Relaxed structures: Ag3Ga

In Ag3Ga, one Ga atom in 8 was replaced by Al, Si or Zn. All runs used one cell of 32 atoms, in which the atoms and the lattice relaxed.

Ag3Ga (Pm-3m), relaxed in r2SCAN+D4:
{"group": "Pm-3m", "cell": {"a": 4.057}, "sites": [["Ag", "3c", 0, 0.5, 0.5], ["Ga", "1a", 0, 0, 0]]}

Al substituting for Ga in Ag3Ga (Pm-3m), 1 in 8, relaxed in r2SCAN:
{"group": "Pm-3m", "cell": {"a": 8.151}, "sites": [["Ag", "12i", 0, 0.2488, 0.2488], ["Ag", "12j", 0.2498, 0.2498, 0.5], ["Al", "1a", 0, 0, 0], ["Ga", "1b", 0.5, 0.5, 0.5], ["Ga", "3c", 0, 0.5, 0.5], ["Ga", "3d", 0, 0, 0.5]]}

Al substituting for Ga in Ag3Ga (Pm-3m), 1 in 8, relaxed in PBEsol:
{"group": "Pm-3m", "cell": {"a": 8.062}, "sites": [["Ag", "12i", 0, 0.2491, 0.2491], ["Ag", "12j", 0.2499, 0.2499, 0.5], ["Al", "1a", 0, 0, 0], ["Ga", "1b", 0.5, 0.5, 0.5], ["Ga", "3c", 0, 0.5, 0.5], ["Ga", "3d", 0, 0, 0.5]]}

Al substituting for Ga in Ag3Ga (Pm-3m), 1 in 8, relaxed in r2SCAN+D4:
{"group": "Pm-3m", "cell": {"a": 8.107}, "sites": [["Ag", "12i", 0, 0.2489, 0.2489], ["Ag", "12j", 0.2498, 0.2498, 0.5], ["Al", "1a", 0, 0, 0], ["Ga", "1b", 0.5, 0.5, 0.5], ["Ga", "3c", 0, 0.5, 0.5], ["Ga", "3d", 0, 0, 0.5]]}

Si substituting for Ga in Ag3Ga (Pm-3m), 1 in 8, relaxed in r2SCAN:
{"group": "Pm-3m", "cell": {"a": 8.153}, "sites": [["Ag", "12i", 0, 0.249, 0.249], ["Ag", "12j", 0.2495, 0.2495, 0.5], ["Ga", "1b", 0.5, 0.5, 0.5], ["Ga", "3c", 0, 0.5, 0.5], ["Ga", "3d", 0, 0, 0.5], ["Si", "1a", 0, 0, 0]]}

Si substituting for Ga in Ag3Ga (Pm-3m), 1 in 8, relaxed in PBEsol:
{"group": "Pm-3m", "cell": {"a": 8.064}, "sites": [["Ag", "12i", 0, 0.2488, 0.2488], ["Ag", "12j", 0.2496, 0.2496, 0.5], ["Ga", "1b", 0.5, 0.5, 0.5], ["Ga", "3c", 0, 0.5, 0.5], ["Ga", "3d", 0, 0, 0.5], ["Si", "1a", 0, 0, 0]]}

Si substituting for Ga in Ag3Ga (Pm-3m), 1 in 8, relaxed in r2SCAN+D4:
{"group": "Pm-3m", "cell": {"a": 8.109}, "sites": [["Ag", "12i", 0, 0.249, 0.249], ["Ag", "12j", 0.2496, 0.2496, 0.5], ["Ga", "1b", 0.5, 0.5, 0.5], ["Ga", "3c", 0, 0.5, 0.5], ["Ga", "3d", 0, 0, 0.5], ["Si", "1a", 0, 0, 0]]}

Zn substituting for Ga in Ag3Ga (Pm-3m), 1 in 8, relaxed in r2SCAN:
{"group": "Pm-3m", "cell": {"a": 8.144}, "sites": [["Ag", "12i", 0, 0.2492, 0.2492], ["Ag", "12j", 0.2499, 0.2499, 0.5], ["Ga", "1b", 0.5, 0.5, 0.5], ["Ga", "3c", 0, 0.5, 0.5], ["Ga", "3d", 0, 0, 0.5], ["Zn", "1a", 0, 0, 0]]}

Zn substituting for Ga in Ag3Ga (Pm-3m), 1 in 8, relaxed in PBEsol:
{"group": "Pm-3m", "cell": {"a": 8.058}, "sites": [["Ag", "12i", 0, 0.2493, 0.2493], ["Ag", "12j", 0.2499, 0.2499, 0.5], ["Ga", "1b", 0.5, 0.5, 0.5], ["Ga", "3c", 0, 0.5, 0.5], ["Ga", "3d", 0, 0, 0.5], ["Zn", "1a", 0, 0, 0]]}

Zn substituting for Ga in Ag3Ga (Pm-3m), 1 in 8, relaxed in r2SCAN+D4:
{"group": "Pm-3m", "cell": {"a": 8.101}, "sites": [["Ag", "12i", 0, 0.2492, 0.2492], ["Ag", "12j", 0.2499, 0.2499, 0.5], ["Ga", "1b", 0.5, 0.5, 0.5], ["Ga", "3c", 0, 0.5, 0.5], ["Ga", "3d", 0, 0, 0.5], ["Zn", "1a", 0, 0, 0]]}
